Relaxed structures: Na3GaF6

One point defect at a time was put into Na3GaF6: Na vacancy (site 1 of 2); F interstitial. The perfect cell has 30 atoms. Its lattice was held, and the atoms relaxed.

Na3GaF6 (R-3), relaxed in r2SCAN:
{"group": "R-3", "cell": {"a": 5.624, "c": 13.66}, "sites": [["F", "18f", 0.0379, 0.7484, 0.5816], ["Ga", "3b", 0, 0, 0.5], ["Na", "3a", 0, 0, 0], ["Na", "6c", 0, 0, 0.2746]]}

Na3GaF6 (R-3), relaxed in PBEsol:
{"group": "R-3", "cell": {"a": 5.662, "c": 13.774}, "sites": [["F", "18f", 0.0365, 0.7482, 0.5814], ["Ga", "3b", 0, 0, 0.5], ["Na", "3a", 0, 0, 0], ["Na", "6c", 0, 0, 0.2747]]}

Na3GaF6 (R-3), relaxed in r2SCAN+rVV10:
{"group": "R-3", "cell": {"a": 5.599, "c": 13.553}, "sites": [["F", "18f", 0.039, 0.748, 0.5818], ["Ga", "3b", 0, 0, 0.5], ["Na", "3a", 0, 0, 0], ["Na", "6c", 0, 0, 0.2734]]}

A neutral Na vacancy (site 1 of 2) in Na3GaF6 (R-3), 30-atom cell, spin-polarized, relaxed in r2SCAN:
{"group": "P-3", "cell": {"a": 5.624, "c": 13.66}, "sites": [["F", "6g", 0.0482, 0.7448, 0.575], ["F", "6g", 0.0564, 0.6601, 0.2561], ["F", "6g", 0.0677, 0.3858, 0.0949], ["Ga", "1b", 0, 0, 0.5], ["Ga", "2d", "1/3", "2/3", 0.1759], ["Na", "2c", 0, 0, 0.1821], ["Na", "2d", "1/3", "2/3", 0.3986], ["Na", "2d", "1/3", "2/3", 0.6724], ["Na", "2d", "1/3", "2/3", 0.9589]]}

A neutral Na vacancy (site 1 of 2) in Na3GaF6 (R-3), 30-atom cell, spin-polarized, relaxed in PBEsol:
{"group": "P-3", "cell": {"a": 5.662, "c": 13.774}, "sites": [["F", "6g", 0.0453, 0.7442, 0.575], ["F", "6g", 0.0566, 0.6593, 0.2554], ["F", "6g", 0.0682, 0.3865, 0.0949], ["Ga", "1b", 0, 0, 0.5], ["Ga", "2d", "1/3", "2/3", 0.1755], ["Na", "2c", 0, 0, 0.1824], ["Na", "2d", "1/3", "2/3", 0.3979], ["Na", "2d", "1/3", "2/3", 0.6719], ["Na", "2d", "1/3", "2/3", 0.9583]]}

A neutral Na vacancy (site 1 of 2) in Na3GaF6 (R-3), 30-atom cell, spin-polarized, relaxed in r2SCAN+rVV10:
{"group": "P-3", "cell": {"a": 5.599, "c": 13.553}, "sites": [["F", "6g", 0.0517, 0.7454, 0.5751], ["F", "6g", 0.0559, 0.6612, 0.2569], ["F", "6g", 0.0671, 0.3845, 0.0948], ["Ga", "1b", 0, 0, 0.5], ["Ga", "2d", "1/3", "2/3", 0.1763], ["Na", "2c", 0, 0, 0.1825], ["Na", "2d", "1/3", "2/3", 0.4013], ["Na", "2d", "1/3", "2/3", 0.6732], ["Na", "2d", "1/3", "2/3", 0.9587]]}

A neutral F interstitial in Na3GaF6 (R-3), 30-atom cell, spin-polarized, relaxed in r2SCAN:
31
Lattice="-2.8122 4.8708 0 5.6243 0 0 0 0 -13.6598" pbc="T T T"
F 3.736 0.064 -13.255
F -1.134 3.429 -12.762
Na 2.765 1.908 -12.456
F 0.584 1.553 -12.203
F 1.607 3.906 -11.717
Ga -0.106 3.053 -11.248
F 4.087 1.993 -10.642
F -0.648 4.589 -10.352
Na -0.01 0.236 -10.13
F 0.88 2.463 -9.76
Na 2.783 1.578 -8.985
F 4.379 0.247 -8.206
Na 0.12 3.163 -7.753
F 3.501 3.402 -7.745
F 1.288 1.137 -7.488
Ga 2.776 4.867 -6.774
F 1.524 3.686 -5.974
F -0.751 1.534 -5.897
Na 2.613 1.661 -5.543
F -1.653 4.641 -5.346
Na -0.12 3.305 -4.518
F 3.379 0.424 -3.684
Na 0.028 0.185 -3.39
F 1.285 2.104 -3.294
F 3.762 3.025 -3.182
Ga 2.87 1.633 -2.321
F 1.89 0.26 -1.505
F 4.561 1.222 -1.513
Na 0.071 3.163 -1.085
F 2.341 2.787 -0.911
Na -2.569 4.826 -0.06

A neutral F interstitial in Na3GaF6 (R-3), 30-atom cell, spin-polarized, relaxed in PBEsol:
31
Lattice="-2.831 4.9034 0 5.6619 0 0 0 0 -13.7743" pbc="T T T"
F 3.809 0.1 -13.441
F -1.123 3.465 -12.854
Na 2.81 1.897 -12.564
F 0.606 1.57 -12.292
F 1.595 3.943 -11.818
Ga -0.092 3.075 -11.333
F 4.132 2.004 -10.727
F -0.657 4.602 -10.417
Na -0.007 0.231 -10.228
F 0.908 2.484 -9.84
Na 2.819 1.591 -9.05
F 4.429 0.239 -8.281
Na 0.132 3.188 -7.829
F 3.541 3.425 -7.782
F 1.3 1.148 -7.546
Ga 2.8 4.901 -6.83
F -0.764 1.535 -5.956
F 1.535 3.715 -6.028
Na 2.634 1.677 -5.592
F -1.671 4.685 -5.382
Na -0.135 3.327 -4.56
F 3.395 0.424 -3.703
Na 0.016 0.173 -3.422
F 1.262 2.113 -3.323
F 3.754 3.021 -3.229
Ga 2.849 1.638 -2.349
F 1.856 0.247 -1.559
F 4.551 1.244 -1.507
Na 0.08 3.214 -1.051
F 2.343 2.789 -0.925
Na -2.561 4.859 -0.038

A neutral F interstitial in Na3GaF6 (R-3), 30-atom cell, spin-polarized, relaxed in r2SCAN+rVV10:
31
Lattice="-2.7996 4.849 0 5.5992 0 0 0 0 -13.5534" pbc="T T T"
F 3.701 0.054 -13.155
F -1.133 3.4 -12.678
Na 2.753 1.887 -12.346
F 0.582 1.537 -12.109
F 1.623 3.886 -11.632
Ga -0.098 3.047 -11.168
F 4.074 1.992 -10.549
F -0.633 4.594 -10.288
Na -0.004 0.234 -10.044
F 0.885 2.466 -9.679
Na 2.769 1.579 -8.915
F 4.344 0.248 -8.144
Na 0.114 3.161 -7.69
F 3.483 3.394 -7.703
F 1.281 1.142 -7.431
Ga 5.559 0.001 -6.721
F 1.517 3.667 -5.92
F -0.754 1.539 -5.847
Na 2.597 1.657 -5.492
F -1.642 4.622 -5.3
Na -0.121 3.285 -4.484
F 3.367 0.409 -3.658
Na 0.029 0.179 -3.354
F 1.279 2.095 -3.273
F 3.751 3.009 -3.157
Ga 2.86 1.619 -2.298
F 1.872 0.251 -1.49
F 4.551 1.208 -1.5
Na 0.071 3.14 -1.094
F 2.327 2.774 -0.895
Na -2.568 4.795 -0.051
